Relaxed structures: SnGeSi

In SnGeSi, one Ge atom in 10 was replaced by P or As. All runs used one cell of 30 atoms, in which the atoms and the lattice relaxed.

SnGeSi (I-4m2), relaxed in r2SCAN:
{"group": "I-4m2", "cell": {"a": 4.158, "c": 17.758}, "sites": [["Ge", "4e", 0, 0, 0.3239], ["Si", "2a", 0, 0, 0], ["Si", "2d", 0, 0.5, 0.75], ["Sn", "4f", 0, 0.5, 0.0861]]}

SnGeSi (I-4m2), relaxed in PBEsol:
{"group": "I-4m2", "cell": {"a": 4.149, "c": 17.705}, "sites": [["Ge", "4e", 0, 0, 0.3238], ["Si", "2a", 0, 0, 0], ["Si", "2d", 0, 0.5, 0.75], ["Sn", "4f", 0, 0.5, 0.0861]]}

SnGeSi (I-4m2), relaxed in r2SCAN+rVV10:
{"group": "I-4m2", "cell": {"a": 4.144, "c": 17.697}, "sites": [["Ge", "4e", 0, 0, 0.3239], ["Si", "2a", 0, 0, 0], ["Si", "2d", 0, 0.5, 0.75], ["Sn", "4f", 0, 0.5, 0.0861]]}

SnGeSi (I-4m2), relaxed in HSE06:
{"group": "I-4m2", "cell": {"a": 4.157, "c": 17.754}, "sites": [["Ge", "4e", 0, 0, 0.3242], ["Si", "2a", 0, 0, 0], ["Si", "2d", 0, 0.5, 0.75], ["Sn", "4f", 0, 0.5, 0.0859]]}

P substituting for Ge in SnGeSi (I-4m2), 1 in 10, relaxed in r2SCAN:
30
Lattice="4.1911 8.2988 0 8.3921 -4.1544 0 -2.1005 6.2266 -8.8066" pbc="T T T"
Si 6.307 2.109 -8.799
Si 2.08 6.188 -8.799
Si 6.293 6.211 -8.795
Si 2.093 10.375 -8.798
Si 6.284 10.385 -8.795
Sn -0.003 6.226 -7.276
Sn 4.186 6.208 -7.282
Sn 8.393 6.248 -7.29
Sn 4.185 10.348 -7.29
Sn 8.391 10.387 -7.282
Ge 0.007 4.133 -5.695
P 4.193 4.148 -5.684
Ge 8.379 4.164 -5.695
Ge 4.184 8.278 -5.668
Ge 8.394 8.317 -5.668
Si 6.306 -0.002 -4.402
Si 2.129 4.145 -4.44
Si 6.258 4.152 -4.44
Si 2.08 8.299 -4.402
Si 6.289 8.298 -4.41
Ge 2.13 2.073 -3.115
Ge 6.28 2.081 -3.113
Ge 2.107 6.216 -3.113
Ge 6.256 6.224 -3.115
Ge 10.485 6.221 -3.106
Sn 8.405 -2.061 -1.553
Sn 8.374 6.203 -1.553
Sn 4.207 2.063 -1.505
Sn 8.389 2.071 -1.529
Sn 4.179 6.234 -1.505

P substituting for Ge in SnGeSi (I-4m2), 1 in 10, relaxed in PBEsol:
30
Lattice="4.1734 8.2854 0 8.3547 -4.1466 0 -2.0907 6.216 -8.792" pbc="T T T"
Si 6.281 2.112 -8.784
Si 2.069 6.172 -8.784
Si 6.263 6.202 -8.784
Si 2.084 10.358 -8.786
Si 6.261 10.367 -8.784
Sn -0.002 6.215 -7.26
Sn 4.167 6.197 -7.268
Sn 8.354 6.242 -7.281
Sn 4.169 10.328 -7.281
Sn 8.357 10.372 -7.268
Ge 0.023 4.123 -5.686
P 4.175 4.142 -5.678
Ge 8.327 4.161 -5.686
Ge 4.16 8.266 -5.658
Ge 8.364 8.304 -5.658
Si 6.289 -0.002 -4.393
Si 2.137 4.136 -4.426
Si 6.213 4.147 -4.426
Si 2.061 8.286 -4.393
Si 6.262 8.285 -4.403
Ge 2.128 2.067 -3.112
Ge 6.25 2.078 -3.111
Ge 2.1 6.206 -3.111
Ge 6.222 6.217 -3.112
Ge 10.439 6.211 -3.105
Sn 8.369 -2.054 -1.553
Sn 8.335 6.192 -1.553
Sn 4.192 2.055 -1.496
Sn 8.352 2.069 -1.528
Sn 4.158 6.229 -1.496

P substituting for Ge in SnGeSi (I-4m2), 1 in 10, relaxed in r2SCAN+rVV10:
30
Lattice="4.1679 8.2694 0 8.3557 -4.1448 0 -2.0939 6.2071 -8.779" pbc="T T T"
Si 6.278 2.101 -8.772
Si 2.066 6.164 -8.772
Si 6.261 6.188 -8.767
Si 2.078 10.34 -8.771
Si 6.251 10.347 -8.767
Sn -0.006 6.205 -7.251
Sn 4.163 6.185 -7.26
Sn 8.351 6.225 -7.266
Sn 4.161 10.31 -7.266
Sn 8.349 10.349 -7.26
Ge 0.009 4.119 -5.677
P 4.172 4.133 -5.668
Ge 8.335 4.147 -5.677
Ge 4.158 8.248 -5.651
Ge 8.353 8.287 -5.651
Si 6.28 -0.005 -4.385
Si 2.121 4.13 -4.423
Si 6.223 4.135 -4.423
Si 2.064 8.271 -4.385
Si 6.256 8.267 -4.396
Ge 2.122 2.065 -3.108
Ge 6.25 2.072 -3.104
Ge 2.094 6.194 -3.104
Ge 6.222 6.201 -3.108
Ge 10.434 6.195 -3.097
Sn 8.369 -2.057 -1.55
Sn 4.188 2.053 -1.499
Sn 8.35 2.06 -1.524
Sn 4.156 6.213 -1.499
Sn 8.331 6.177 -1.55

P substituting for Ge in SnGeSi (I-4m2), 1 in 10, relaxed in HSE06:
30
Lattice="4.2102 8.2756 0 8.4133 -4.1342 0 -2.1016 6.2049 -8.7745" pbc="T T T"
Si 6.323 2.109 -8.758
Si 2.095 6.168 -8.758
Si 6.315 6.196 -8.756
Si 2.107 10.343 -8.763
Si 6.313 10.357 -8.756
Sn 0.002 6.206 -7.253
Sn 8.423 6.234 -7.268
Sn 4.205 10.319 -7.268
Sn 4.205 6.185 -7.249
Sn 8.422 10.368 -7.249
Ge 0.002 4.121 -5.673
P 4.209 4.139 -5.656
Ge 8.415 4.156 -5.673
Ge 4.207 8.256 -5.646
Ge 8.421 8.297 -5.646
Si 6.318 0.004 -4.397
Si 2.133 4.131 -4.444
Si 6.284 4.146 -4.444
Si 2.099 8.273 -4.397
Si 6.314 8.276 -4.402
Ge 2.137 2.07 -3.098
Ge 6.3 2.083 -3.099
Ge 2.117 6.194 -3.099
Ge 6.281 6.207 -3.098
Ge 10.52 6.209 -3.09
Sn 8.427 -2.047 -1.546
Sn 4.222 2.059 -1.5
Sn 8.415 2.071 -1.524
Sn 4.195 6.219 -1.5
Sn 8.404 6.19 -1.546

As substituting for Ge in SnGeSi (I-4m2), 1 in 10, relaxed in r2SCAN:
30
Lattice="4.2015 8.317 0 8.412 -4.163 0 -2.1052 6.24 -8.8352" pbc="T T T"
Si 6.321 6.227 -8.829
Si 2.098 10.398 -8.823
Si 6.287 10.405 -8.829
Sn -0.003 6.239 -7.308
Sn 4.199 6.274 -7.347
Sn 8.415 6.25 -7.308
Sn 4.193 10.382 -7.308
Sn 8.409 10.358 -7.347
Ge -0.028 4.152 -5.716
As 4.203 4.158 -5.711
Ge 8.435 4.163 -5.716
Ge 4.204 8.309 -5.69
Ge 8.404 8.323 -5.69
Si 6.302 -0.001 -4.415
Si 2.049 4.158 -4.416
Si 6.357 4.157 -4.416
Si 2.105 8.316 -4.415
Si 6.304 8.316 -4.42
Ge 2.111 2.076 -3.116
Ge 6.303 2.078 -3.11
Ge 2.103 6.237 -3.11
Ge 6.295 6.239 -3.116
Ge 10.51 6.235 -3.116
Sn 8.413 -2.074 -1.546
Sn 4.206 2.083 -1.523
Sn 8.409 2.076 -1.526
Sn 4.2 6.232 -1.523
Sn 8.406 6.226 -1.546
Si 0.018 0.016 -0.006
Si 4.187 -0.018 -0.006

As substituting for Ge in SnGeSi (I-4m2), 1 in 10, relaxed in PBEsol:
30
Lattice="4.1855 8.3097 0 8.3795 -4.1592 0 -2.097 6.2344 -8.8171" pbc="T T T"
Si 6.294 6.223 -8.814
Si 2.09 10.388 -8.805
Si 6.266 10.395 -8.814
Sn -0.003 6.234 -7.289
Sn 8.38 6.247 -7.294
Sn 4.181 6.271 -7.33
Sn 8.379 10.347 -7.33
Sn 4.18 10.371 -7.294
Ge -0.016 4.147 -5.705
As 4.187 4.154 -5.702
Ge 8.391 4.161 -5.705
Ge 4.184 8.303 -5.677
Ge 8.376 8.314 -5.677
Si 6.285 0 -4.405
Si 2.056 4.154 -4.4
Si 6.319 4.154 -4.4
Si 2.09 8.308 -4.405
Si 6.28 8.309 -4.411
Ge 2.108 2.072 -3.112
Ge 6.276 2.075 -3.107
Ge 2.098 6.233 -3.107
Ge 6.266 6.236 -3.112
Ge 10.47 6.229 -3.116
Sn 8.38 -2.07 -1.545
Sn 4.192 2.079 -1.514
Sn 8.377 2.074 -1.525
Sn 4.183 6.229 -1.514
Sn 8.373 6.219 -1.545
Si 0.02 0.02 -0.006
Si 4.169 -0.021 -0.006

As substituting for Ge in SnGeSi (I-4m2), 1 in 10, relaxed in r2SCAN+rVV10:
30
Lattice="4.1837 8.2885 0 8.3822 -4.1516 0 -2.0992 6.22 -8.8029" pbc="T T T"
Si 6.296 6.205 -8.796
Si 2.087 10.363 -8.791
Si 6.261 10.369 -8.796
Sn -0.004 6.219 -7.279
Sn 8.382 6.229 -7.28
Sn 4.181 6.252 -7.321
Sn 4.175 10.346 -7.28
Sn 8.376 10.322 -7.321
Ge -0.029 4.138 -5.694
As 4.187 4.143 -5.69
Ge 8.402 4.148 -5.694
Ge 4.186 8.279 -5.668
Ge 8.372 8.295 -5.668
Si 6.279 -0.002 -4.397
Si 2.043 4.144 -4.4
Si 6.331 4.141 -4.4
Si 2.095 8.288 -4.397
Si 6.279 8.287 -4.404
Ge 2.105 2.069 -3.107
Ge 6.279 2.07 -3.099
Ge 2.094 6.216 -3.099
Ge 6.269 6.216 -3.107
Ge 10.47 6.211 -3.106
Sn 8.383 -2.068 -1.542
Sn 4.19 2.075 -1.517
Sn 8.378 2.067 -1.521
Sn 4.183 6.211 -1.517
Sn 8.372 6.202 -1.542
Si 0.019 0.017 -0.006
Si 4.171 -0.02 -0.006

As substituting for Ge in SnGeSi (I-4m2), 1 in 10, relaxed in HSE06:
30
Lattice="4.2133 8.2992 0 8.421 -4.1466 0 -2.1038 6.2229 -8.8206" pbc="T T T"
Si 6.333 6.215 -8.811
Si 2.108 10.373 -8.807
Si 6.305 10.384 -8.811
Sn 0.002 6.223 -7.3
Sn 8.431 6.239 -7.3
Sn 4.212 6.255 -7.331
Sn 8.426 10.345 -7.331
Sn 4.207 10.36 -7.3
Ge -0.033 4.143 -5.708
As 4.212 4.15 -5.694
Ge 8.457 4.157 -5.708
Ge 4.22 8.292 -5.683
Ge 8.418 8.308 -5.683
Si 6.306 0.005 -4.415
Si 2.046 4.147 -4.422
Si 6.378 4.153 -4.422
Si 2.118 8.296 -4.415
Si 6.319 8.3 -4.417
Ge 2.113 2.074 -3.104
Ge 6.316 2.079 -3.101
Ge 2.108 6.221 -3.101
Ge 6.312 6.226 -3.104
Ge 10.529 6.226 -3.106
Sn 8.422 -2.064 -1.54
Sn 4.215 2.081 -1.52
Sn 8.423 2.077 -1.523
Sn 4.21 6.22 -1.52
Sn 8.424 6.217 -1.54
Si 0.013 0.015 0
Si 4.198 -0.014 0
